Relaxed structures: TaCu

Films of TaCu with (11-20) faces were cut to different thicknesses. Each has the bulk's composition, and bare surfaces. The in-plane lattice was held at the bulk's, and all atoms relaxed.

TaCu (P-6m2), relaxed in PBE (GPAW):
{"group": "P-6m2", "cell": {"a": 2.801, "c": 4.619}, "sites": [["Cu", "1e", "2/3", "1/3", 0], ["Ta", "1b", 0, 0, 0.5]]}

The (11-20) surface of TaCu (P-6m2), 5.6 Å film, relaxed in PBE (GPAW):
8
Lattice="4.6196 0 0 0 4.8518 0 0 0 17.1867" pbc="T T F"
Ta 2.31 0.854 6.663
Cu 0 2.343 6.893
Cu 0 4.814 7.708
Ta 2.31 3.309 7.853
Ta 2.31 0.883 9.334
Cu 0 2.388 9.479
Cu 0 4.769 10.294
Ta 2.31 3.28 10.524

The (11-20) surface of TaCu (P-6m2), 7.0 Å film, relaxed in PBE (GPAW):
10
Lattice="4.6196 0 0 0 4.8518 0 0 0 18.5822" pbc="T T F"
Ta 2.31 0.856 6.605
Cu 0 2.334 6.807
Ta 2.31 3.258 7.848
Cu 0 4.836 7.868
Ta 2.31 0.849 9.291
Cu 0 2.458 9.291
Ta 2.31 3.258 10.734
Cu 0 4.836 10.715
Cu 0 2.334 11.775
Ta 2.31 0.856 11.977

The (11-20) surface of TaCu (P-6m2), 8.4 Å film, relaxed in PBE (GPAW):
12
Lattice="4.6196 0 0 0 4.8518 0 0 0 19.9778" pbc="T T F"
Ta 2.31 0.819 6.623
Cu 0 2.283 6.889
Ta 2.31 3.263 7.804
Cu 0 4.786 7.881
Ta 2.31 0.895 9.292
Cu 0 2.51 9.418
Cu 0 0.084 10.559
Ta 2.31 3.321 10.686
Cu 0 2.36 12.097
Ta 2.31 0.837 12.174
Cu 0 4.709 13.089
Ta 2.31 3.245 13.355

The (11-20) surface of TaCu (P-6m2), 9.8 Å film, relaxed in PBE (GPAW):
14
Lattice="4.6196 0 0 0 4.8518 0 0 0 21.3734" pbc="T T F"
Ta 2.31 0.799 6.614
Cu 0 2.227 6.935
Ta 2.31 3.257 7.791
Cu 0 4.738 7.89
Ta 2.31 0.899 9.264
Cu 0 2.51 9.415
Cu 0 0.131 10.687
Ta 2.31 3.357 10.687
Cu 0 2.51 11.959
Ta 2.31 0.899 12.11
Cu 0 4.738 13.484
Ta 2.31 3.257 13.582
Cu 0 2.227 14.439
Ta 2.31 0.799 14.76
